Trigonal Ag2Al5 from first principles

The starting structure is that of Al (Fm-3m), with 2/7 of the Al replaced by Ag in one ordered arrangement.

Method
VASP relaxed the cell in PBEsol, with PBE PAW potentials (Al, Ag), a 450 eV cutoff, Gaussian smearing of 0.1 eV. A copy was also relaxed with the machine-learned potential SevenNet-0.

Computing times, on virtual CPUs of a shared server
Method | k-points | One run
PBEsol (VASP) | 15×15×15 | 6.5 min on 1 CPU
r2SCAN (VASP) | 15×15×15 | 11 min on 6 CPUs
SevenNet-0 | n/a | under 1 s on 1 CPU
One run is the wall time to compute the 7-atom cell from scratch, at fixed geometry with those k-points, plus any analysis of its bands, orbitals and charges, which differs between methods.

The density of states is a broadened average over interpolated bands, and can be 20% or more from the value at the Fermi level itself.

Structure
data_Ag2Al5
_symmetry_space_group_name_H-M 'R-3m'
_symmetry_Int_Tables_number 166
_cell_length_a 2.872
_cell_length_b 2.872
_cell_length_c 47.769
_cell_angle_alpha 90
_cell_angle_beta 90
_cell_angle_gamma 120
loop_
_atom_site_label
_atom_site_fract_x
_atom_site_fract_y
_atom_site_fract_z
Al1 0 0 0.0706
Al2 0 0 0.2149
Al3 0 0 0.5
Ag1 0 0 0.3583

Stability
At 0 K, SevenNet-0 finds no imaginary vibration in a supercell of 28 atoms.

Properties
Property | PBEsol | SevenNet-0
Formation energy (eV/atom) | −0.037 | 0.000
Volume per atom (Å³) | 16.25 | 16.90
Bulk modulus (GPa) | n/a | 86
Density of states at E_F (states/eV per atom) | 0.35 | n/a

It has no band gap in PBEsol.